Relaxed structures: Ca6Mg2N

In Ca6Mg2N, every Mg atom was replaced by Zn or Cd. Each began in the structure of Ca6Mg2N, and the atoms and the lattice relaxed within its symmetry.

Ca6Mg2N (Fm-3m), relaxed in PBEsol (our DFT code):
{"group": "Fm-3m", "cell": {"a": 10.203}, "sites": [["Ca", "24e", 0, 0, 0.2363], ["Mg", "8c", 0.25, 0.25, 0.25], ["N", "4a", 0, 0, 0]]}

Ca6Mg2N (Fm-3m), relaxed in BEEF-vdW (VASP):
{"group": "Fm-3m", "cell": {"a": 10.363}, "sites": [["Ca", "24e", 0, 0, 0.2367], ["Mg", "8c", 0.25, 0.25, 0.25], ["N", "4a", 0, 0, 0]]}

Ca6Mg2N (Fm-3m), relaxed in HSE06 (our DFT code):
{"group": "Fm-3m", "cell": {"a": 10.36}, "sites": [["Ca", "24e", 0, 0, 0.2354], ["Mg", "8c", 0.25, 0.25, 0.25], ["N", "4a", 0, 0, 0]]}

Ca6Zn2N (Fm-3m), unstable to distortion according to a learned potential, relaxed in PBEsol (our DFT code):
{"group": "Fm-3m", "cell": {"a": 9.843}, "sites": [["Ca", "24e", 0, 0, 0.24], ["N", "4a", 0, 0, 0], ["Zn", "8c", 0.25, 0.25, 0.25]]}

Ca6Zn2N (Fm-3m), unstable to distortion according to a learned potential, relaxed in BEEF-vdW (VASP):
{"group": "Fm-3m", "cell": {"a": 10.067}, "sites": [["Ca", "24e", 0, 0, 0.2398], ["N", "4a", 0, 0, 0], ["Zn", "8c", 0.25, 0.25, 0.25]]}

Ca6Zn2N (Fm-3m), unstable to distortion according to a learned potential, relaxed in HSE06 (our DFT code):
{"group": "Fm-3m", "cell": {"a": 10.046}, "sites": [["Ca", "24e", 0, 0, 0.2386], ["N", "4a", 0, 0, 0], ["Zn", "8c", 0.25, 0.25, 0.25]]}

Ca6Cd2N (Fm-3m), relaxed in PBEsol (our DFT code):
{"group": "Fm-3m", "cell": {"a": 9.976}, "sites": [["Ca", "24e", 0, 0, 0.2385], ["Cd", "8c", 0.25, 0.25, 0.25], ["N", "4a", 0, 0, 0]]}

Ca6Cd2N (Fm-3m), relaxed in BEEF-vdW (VASP):
{"group": "Fm-3m", "cell": {"a": 10.213}, "sites": [["Ca", "24e", 0, 0, 0.2383], ["Cd", "8c", 0.25, 0.25, 0.25], ["N", "4a", 0, 0, 0]]}

Ca6Cd2N (Fm-3m), relaxed in HSE06 (our DFT code):
{"group": "Fm-3m", "cell": {"a": 10.172}, "sites": [["Ca", "24e", 0, 0, 0.2371], ["Cd", "8c", 0.25, 0.25, 0.25], ["N", "4a", 0, 0, 0]]}

Ca6Zn2N (Fm-3m), held on the lattice of Ca6Mg2N, relaxed in r2SCAN (our DFT code):
{"group": "Fm-3m", "cell": {"a": 10.326}, "sites": [["Ca", "24e", 0, 0, 0.2361], ["N", "4a", 0, 0, 0], ["Zn", "8c", 0.25, 0.25, 0.25]]}

Ca6Zn2N (Fm-3m), held on the lattice of Ca6Mg2N, relaxed in PBEsol (our DFT code):
{"group": "Fm-3m", "cell": {"a": 10.203}, "sites": [["Ca", "24e", 0, 0, 0.2368], ["N", "4a", 0, 0, 0], ["Zn", "8c", 0.25, 0.25, 0.25]]}

Ca6Zn2N (Fm-3m), held on the lattice of Ca6Mg2N, relaxed in BEEF-vdW (VASP):
{"group": "Fm-3m", "cell": {"a": 10.364}, "sites": [["Ca", "24e", 0, 0, 0.2374], ["N", "4a", 0, 0, 0], ["Zn", "8c", 0.25, 0.25, 0.25]]}

Ca6Zn2N (Fm-3m), held on the lattice of Ca6Mg2N, relaxed in HSE06 (our DFT code):
{"group": "Fm-3m", "cell": {"a": 10.36}, "sites": [["Ca", "24e", 0, 0, 0.2358], ["N", "4a", 0, 0, 0], ["Zn", "8c", 0.25, 0.25, 0.25]]}
